Computed properties of C16H14IN3Te2 (P1)

C16H14IN3Te2 was modelled from C16H14IN3O2 (P1) by replacing O by Te.

r2SCAN+D3(BJ): meta-GGA DFT (our DFT code), gave the structure
HSE06+D3(BJ): hybrid DFT (our DFT code), at the r2SCAN+D3(BJ) geometry

Computing times, on virtual CPUs of a shared AMD EPYC server
Method | k-points | One run
r2SCAN+D3(BJ) (our DFT code) | 5×3×2 | 2.7 min on 1 CPU
r2SCAN+D3(BJ) (VASP) | 5×3×2 | not given
r2SCAN+rVV10 (our DFT code) | 5×3×2 | 78 s on 1 CPU
TASK (VASP) | 5×3×2 | not given
HSEsol (VASP) | 3×2×1 | not given
HSE06+D3(BJ) (our DFT code) | 4×2×2 | 76 s on 4 CPUs
One run is the wall time to compute the 36-atom cell from scratch, at fixed geometry with those k-points, plus any analysis of its bands, orbitals and charges, which differs between methods. Semilocal runs correct the energies, forces and stresses of HSE06+D3(BJ) (our DFT code) for a coarse k-mesh, and a single run's time leaves them out.

An atom moved by 2.3 Å as the cell relaxed, so its bonds may not be those that it was built with. A machine-learned potential finds that this structure, once disturbed, distorts and gains at least 5 meV per atom. Spin-orbit coupling is left out of the properties listed below, though the crystal holds I and Te. The formation energy's elemental references include diamond-cubic C and the I2 molecule. The HSE06+D3(BJ) k-mesh is coarse, which can put its gap about 0.05 eV off.

The crystal is triclinic (P1). Its primitive cell in POSCAR format:
C16H14IN3Te2
1.0
4.2492 0.0189 -0.2112
-0.2351 7.9178 -0.378
-0.7933 -2.0939 13.4119
H C N Te I
14 16 3 2 1
Direct
0.9478 0.2463 0.3946
0.1588 0.2012 0.7745
0.08 0.4613 0.8975
0.6697 0.6917 0.6564
0.7238 0.6166 0.2228
0.685 0.5413 0.0343
0.5244 0.2408 0.9466
0.4051 0.0237 0.0432
0.4776 0.9956 0.6817
0.2788 0.8035 0.6086
0.1036 0.9234 0.7125
0.9498 0.8668 0.1267
0.1511 0.7054 0.1805
0.3243 0.7961 0.0895
0.783 0.3452 0.4149
0.7126 0.4418 0.5057
0.8185 0.4358 0.6108
0.9567 0.2941 0.6442
0.0501 0.3079 0.7475
0.0056 0.4552 0.8182
0.864 0.5923 0.7842
0.7744 0.5839 0.6827
0.5995 0.3621 0.2366
0.6601 0.4868 0.1817
0.6356 0.4441 0.0771
0.5461 0.2762 0.0283
0.4833 0.152 0.0835
0.5107 0.1918 0.1889
0.2483 0.9316 0.6523
0.1787 0.822 0.1513
0.6183 0.4146 0.3432
0.4535 0.5489 0.3861
0.5109 0.5646 0.483
0.0172 0.0604 0.5438
0.4098 0.0068 0.2752
0.7794 0.8172 0.8874

Method | Band gap (eV) | Formation energy (eV/atom) | Volume per atom (Å³) | Harmonic-mean electron mass (m_e)
r2SCAN+D3(BJ) | 2.18 | 0.062 | 12.40 | 3.418
HSE06+D3(BJ) | 2.80 | n/a | n/a | 3.030

In r2SCAN+D3(BJ) the gap is indirect; the valence edge is mainly Te p; the conduction edge is mainly C p. The machine-learned potential MACE-MPA-0+D3(BJ) has no result, as it relaxes the crystal to another structure.

In r2SCAN+D3(BJ) it is unstable against its elements.